Computed properties of Ta4Mo (R-3m)

The starting structure is a calculated one from the Alexandria database (agm003195073).

How was it computed?
Our DFT code relaxed the cell in r2SCAN, with our DFT code's soft PAW datasets, plane waves to 500 eV, Gaussian smearing of 0.1 eV. A copy was also relaxed with PBEsol (our DFT code).

Computing times, on virtual CPUs of a shared AMD EPYC server
Method | k-points | One run
r2SCAN (our DFT code) | 9×9×9 | 40 s on 1 CPU
PBEsol (our DFT code) | 9×9×9 | 23 s on 1 CPU
LAK (VASP) | 9×9×9 | not given
SCAN+rVV10 (VASP) | 9×9×9 | not given
HSE06 (our DFT code) | 7×7×7 | 26 s on 4 CPUs
PBEsol+DMFT (w2dynamics) | 10×10×10 | not given
One run is the wall time to compute the 5-atom cell from scratch, at fixed geometry with those k-points, plus any analysis of its bands, orbitals and charges, which differs between methods. DMFT's k-points and times are for primitive cells, which can have fewer atoms, and one run covers its bands and all the iterations of its loop.

The plasma energy is the unscreened one, from the bands' slopes on the Fermi surface, which was sampled on a fine grid of its own, and not on the k-mesh. It is not the plasmon's energy, which is shifted by transitions between bands. Among metals that have been measured, Drude fits to optical data mostly come within 10% of such values for simple and noble metals. They are up to about 40% lower for transition metals and their compounds, and lower still for strongly correlated ones. The mean over directions is a root mean square. Spin-orbit coupling can matter with Ta: in tests on metals with 5d elements, it lowered the plasma energy by 5% typically and 17% at most. The resistivity is only the part that phonons cause in a perfect, ordered crystal, by the Boltzmann equation with harmonic phonons and no thermal expansion. In tests, half of 74 compounds measured 1.1 to 2 times r2SCAN's value, or 1.2 to 2.1 times PBEsol's, in part from their defects. A quarter measured more, carbides often several times as much, and a few about a third less than was computed. Spin-orbit coupling is left out, and can matter with Ta: in tests with Ta, W, Re, Ir and Pt, leaving it out put the resistivity 4 to 36% low. The mean over directions is the inverse of the mean conductivity, and is near a polycrystal's value.

Where are the atoms?
data_Ta4Mo
_symmetry_space_group_name_H-M 'R-3m'
_symmetry_Int_Tables_number 166
_cell_length_a 4.613
_cell_length_b 4.613
_cell_length_c 14.221
_cell_angle_alpha 90
_cell_angle_beta 90
_cell_angle_gamma 120
loop_
_atom_site_label
_atom_site_fract_x
_atom_site_fract_y
_atom_site_fract_z
Mo1 0 0 0
Ta1 0 0 0.1938
Ta2 0 0 0.3969

What is known of its stability?
At 0 K, r2SCAN finds no imaginary vibration in a supercell of 320 atoms.

What does the calculation predict?
Formation energy (eV/atom): r2SCAN gives −0.076, PBEsol gives −0.072
Volume per atom (Å³): r2SCAN gives 17.48, PBEsol gives 17.10
Resistivity from phonons at 300 K (mean over directions), in μΩ cm: r2SCAN gives 19.5, PBEsol gives 16.7
Drude plasma energy (mean over directions), in eV: r2SCAN gives 6.29, PBEsol gives 6.52

It has no band gap in r2SCAN, and the states at the Fermi level are mainly Ta d. It has none in HSE06 either. Dynamical mean-field theory (PBEsol+DMFT in w2dynamics; U = 3.2 eV and J = 0.53 eV on Mo d) describes the paramagnet at 600 K. Such results depend on U and J. The paramagnet is a Fermi liquid. It has a mass enhancement of 1.0 and no large unscreened d moment.